Relaxed structures: VSn2S5Se

Sheets with different numbers of layers were taken from layered VSn2S5Se, stacked as in the bulk. Each sheet stands free in vacuum, and its atoms and in-plane lattice relaxed.

A sheet of VSn2S5Se (Cm), 1 layer, spin-polarized, relaxed in rVV10:
9
Lattice="9.7892 0.0003 0 -0.6734 3.5678 0 0 0 16.2097" pbc="T T F"
Se 0.765 1.992 6.529
S 6.946 3.158 6.601
S 4.318 0.815 6.676
V 6.264 1.182 7.783
Sn 9.065 3.559 8.188
Sn 2.863 2.388 8.282
S 5.124 2.815 9.351
S 8.152 1.539 9.477
S 2.082 0.393 9.732

A sheet of VSn2S5Se (Cm), 2 layers, spin-polarized, relaxed in rVV10:
18
Lattice="9.8011 -0.0003 0 -0.6744 3.5732 0 0 0 22.0403" pbc="T T F"
Se 0.767 1.995 6.284
S 4.497 0.849 6.749
S 6.817 3.137 6.842
Sn 9.095 3.567 7.91
Sn 2.89 2.396 8.036
V 6.372 1.203 8.391
S 2.071 0.391 9.498
S 8.351 1.576 9.502
S 5.016 2.797 9.603
Se 7.101 3.191 12.349
S 4.14 0.781 12.405
S 0.858 2.012 12.473
V 2.786 2.376 13.583
Sn 6.272 1.184 14.002
Sn 0.067 0.013 14.101
S 2.329 0.44 15.157
S 4.679 2.733 15.279
S 8.412 1.588 15.547
